Cs4TlI5 (I4)

Cs4TlI5 was derived from Cs4TlCl5 (I4) by replacing Cl by I.

Method
Structure relaxed by r2SCAN in our DFT code. Also run on that structure: the hybrid HSE06 (VASP). Relaxed separately: PBEsol (our DFT code).

Computing times, on virtual CPUs of a shared AMD EPYC server
Method | k-points | One run
r2SCAN (our DFT code) | 4×4×4 | 1.7 min on 1 CPU
PBEsol (our DFT code) | 4×4×4 | 57 s on 1 CPU
TASK (VASP) | 4×4×4 | not given
r2SCAN+SOC (our DFT code) | 4×4×4 | 52 s on 6 CPUs
HSE06 (VASP) | 2×2×2 | not given
HISS+SOC (our DFT code) | 2×2×2 | 2 min on 6 CPUs
One run is the wall time to compute the 10-atom cell from scratch, at fixed geometry with those k-points, plus any analysis of its bands, orbitals and charges, which differs between methods.

Spin-orbit coupling is left out of the properties listed below, though the crystal holds I and Tl. The formation energy's elemental references include the I2 molecule.

Structure
The crystal is tetragonal (I4). Its primitive cell in JSON:
{"lattice_angstrom": [[-6.0302, -3.8539, 6.0302], [6.0302, -3.8539, -6.0302], [6.0302, 3.8539, 6.0302]], "species": ["I", "I", "I", "I", "I", "Cs", "Cs", "Cs", "Cs", "Tl"], "fractional": [[0.9531, 0.9531, 0.0], [0.5946, 0.7842, 0.3794], [0.2152, 0.5946, 0.8104], [0.4048, 0.2152, 0.6206], [0.7842, 0.4048, 0.1896], [0.0952, 0.2991, 0.3949], [0.7003, 0.0952, 0.7961], [0.9042, 0.7003, 0.6051], [0.2991, 0.9042, 0.2039], [0.5118, 0.5118, 0.0]]}

Properties
Property | r2SCAN | HSE06 | PBEsol
Band gap (eV) | 3.98 | 4.40 | 3.48
Formation energy (eV/atom) | −1.684 | n/a | −1.504
Volume per atom (Å³) | 56.06 | n/a | 52.77
Bulk modulus (GPa) | n/a | n/a | 10

In r2SCAN the gap is nearly direct; the valence edge is mainly I p; the conduction edge is mainly Tl p.

Stability
At 0 K, r2SCAN finds a vibration that is very soft or unstable.